Crystal record: Rb5TlCl2Br4 (Cm)

This crystal was built from Cs3ClBr2 (P-3m1) by replacing Cs by Rb, then replacing Rb by Tl, then replacing 83.3% of the Tl by Rb in an ordered pattern.

The geometry is from HSE06 (our DFT code, 420 eV cutoff) under symmetry constraints. Single-point runs followed with r2SCAN+SOC (our DFT code). Values from r2SCAN (our DFT code) follow a separate relaxation.

Computing times, on virtual CPUs of a shared Intel Xeon server
Method | k-points | One run
HSE06 (our DFT code) | 5×5×5 | 2.2 min on 8 CPUs
r2SCAN (our DFT code) | 5×5×5 | 3.7 min on 2 CPUs
MS1 (VASP) | 5×5×5 | not given
r2SCAN+SOC (our DFT code) | 5×5×5 | 4.2 min on 4 CPUs
DD-PBE0 (our DFT code) | 3×3×3 | 2.8 min on 2 CPUs
One run is the wall time to compute the 12-atom cell from scratch, at fixed geometry with those k-points, plus any analysis of its bands, orbitals and charges, which differs between methods. One run of DD-PBE0 (our DFT code) leaves out the run for its permittivity.

The formation energy's elemental references include the Br2 molecule.

The crystal is monoclinic (Cm). Its primitive cell in extended XYZ format, in Å:
12
Lattice="-4.8343 0 0 0 8.3722 0.0005 2.4171 -4.1867 -11.8438" pbc="T T T"
Cl -2.417 4.186 -5.913
Cl 0 0.002 -5.892
Br -2.417 7.027 -2.063
Br 0 2.748 -2.094
Br 0 -2.78 -9.805
Br -2.417 1.388 -9.833
Rb -2.417 -4.179 -11.838
Rb -2.417 4.182 -0.025
Rb -2.417 -1.379 -7.752
Rb 0 2.777 -7.738
Rb 0 5.581 -4.087
Tl -2.417 1.374 -4.021

Tl has 3 Br at 3.35 to 3.38 and 3 Cl at 3.35 to 3.39 Å.

At 0 K, PBEsol in our DFT code finds no imaginary vibration at the zone centre.

Band gap (eV): HSE06 gives 4.94, r2SCAN gives 4.43, r2SCAN+SOC gives 4.12
Formation energy (eV/atom): HSE06 gives −1.815, r2SCAN gives −1.956
Volume per atom (Å³): HSE06 gives 39.95, r2SCAN gives 38.99
Harmonic-mean electron mass (m_e): r2SCAN gives 0.650

In HSE06 the gap is indirect. The hybrid DD-PBE0 in our DFT code disagrees on the band gap, giving 6.61 eV.